Relaxed structures: LiCl

Films of LiCl with (110) faces were cut to different thicknesses. Each has the bulk's composition, and bare surfaces. The in-plane lattice was held at the bulk's, and all atoms relaxed.

The (110) surface of LiCl (Fm-3m), 3.6 Å film, relaxed in PBEsol (Quantum ESPRESSO):
4
Lattice="3.5805 0 0 0 5.0635 0 0 0 14.7901" pbc="T T F"
Cl 1.79 0 6.43
Li 1.79 2.532 6.938
Li 0 0 7.853
Cl 0 2.532 8.36

The (110) surface of LiCl (Fm-3m), 7.2 Å film, relaxed in PBEsol (Quantum ESPRESSO):
8
Lattice="3.5805 0 0 0 5.0635 0 0 0 18.3704" pbc="T T F"
Cl 1.79 0 6.442
Li 1.79 2.532 6.804
Li 0 0 8.023
Cl 0 2.532 8.304
Cl 1.79 0 10.066
Li 1.79 2.532 10.347
Li 0 0 11.567
Cl 0 2.532 11.928

The (110) surface of LiCl (Fm-3m), 10.7 Å film, relaxed in PBEsol (Quantum ESPRESSO):
12
Lattice="3.5805 0 0 0 5.0635 0 0 0 21.9506" pbc="T T F"
Cl 1.79 0 6.456
Li 1.79 2.532 6.779
Li 0 0 8.08
Cl 0 2.532 8.297
Cl 1.79 0 10.06
Li 1.79 2.532 10.2
Li 0 0 11.75
Cl 0 2.532 11.891
Cl 1.79 0 13.653
Li 1.79 2.532 13.87
Li 0 0 15.172
Cl 0 2.532 15.495

The (110) surface of LiCl (Fm-3m), 14.3 Å film, relaxed in PBEsol (Quantum ESPRESSO):
16
Lattice="3.5805 0 0 0 5.0635 0 0 0 25.5308" pbc="T T F"
Cl 1.79 0 6.464
Li 1.79 2.532 6.774
Li 0 0 8.098
Cl 0 2.532 8.296
Cl 1.79 0 10.066
Li 1.79 2.532 10.17
Li 0 0 11.807
Cl 0 2.532 11.883
Cl 1.79 0 13.648
Li 1.79 2.532 13.724
Li 0 0 15.361
Cl 0 2.532 15.465
Cl 1.79 0 17.235
Li 1.79 2.532 17.433
Li 0 0 18.757
Cl 0 2.532 19.067
